Relaxed structures: TiGeSi

Films of TiGeSi with (001) faces were cut to different thicknesses. Each has the bulk's composition, and bare surfaces. Indices refer to the conventional cell of the ordered crystal (C2/c). The in-plane lattice was held at the bulk's, and all atoms relaxed.

TiGeSi (C2/c), relaxed in PBEsol (VASP):
{"group": "C2/c", "cell": {"a": 4.878, "b": 8.362, "c": 4.95, "beta": 119.49}, "sites": [["Ge", "4e", 0, 0.2943, 0.75], ["Si", "4e", 0, 0.038, 0.25], ["Ti", "4e", 0, 0.3758, 0.25]]}

The (001) surface of TiGeSi (C2/c), 4.3 Å film, relaxed in PBEsol (VASP):
6
Lattice="4.8403 -0.0003 0 -2.3821 4.2135 0 0 0 15.1563" pbc="T T F"
Ge 3.044 1.566 6.371
Si 0.614 0.531 6.493
Ti 0.631 3.157 6.71
Ti 3.053 3.159 8.446
Si 0.612 1.571 8.664
Ge 3.023 0.535 8.785

The (001) surface of TiGeSi (C2/c), 6.5 Å film, relaxed in PBEsol (VASP):
9
Lattice="4.8403 -0.0003 0 -2.3821 4.2135 0 0 0 17.3125" pbc="T T F"
Ge 3.065 1.781 6.323
Ti 0.623 3.142 6.513
Si 0.586 0.411 6.555
Ge 3.011 0.356 8.656
Si 0.648 1.735 8.656
Ti -1.768 3.145 8.656
Ti -0.589 1.064 10.799
Si 1.77 2.441 10.758
Ge -0.585 3.822 10.989

The (001) surface of TiGeSi (C2/c), 8.6 Å film, relaxed in PBEsol (VASP):
12
Lattice="4.8403 -0.0003 0 -2.3821 4.2135 0 0 0 19.4688" pbc="T T F"
Ge 3.095 1.738 6.314
Ti 0.652 3.127 6.531
Si 0.604 0.439 6.582
Ge 3.046 0.384 8.617
Ti 3.058 3.138 8.623
Si 0.651 1.727 8.672
Ti 4.235 1.066 10.846
Si 1.802 2.476 10.797
Ge -0.593 3.82 10.851
Ti 1.8 1.077 12.937
Si 1.849 3.765 12.887
Ge -0.643 2.466 13.155

The (001) surface of TiGeSi (C2/c), 10.8 Å film, relaxed in PBEsol (VASP):
15
Lattice="4.8403 -0.0003 0 -2.3821 4.2135 0 0 0 21.6251" pbc="T T F"
Ge 3.077 1.795 6.304
Ti 0.635 3.132 6.519
Si 0.599 0.422 6.58
Ge 3.045 0.386 8.6
Si 0.646 1.747 8.673
Ti 3.051 3.139 8.652
Ti 4.231 1.053 10.813
Si 1.788 2.478 10.813
Ge -0.578 3.859 10.813
Ti 1.835 1.054 12.974
Ge -0.613 2.414 13.025
Si 1.863 3.833 12.952
Si 0.535 0.312 15.045
Ti 0.652 3.161 15.106
Ge 3.017 1.693 15.321
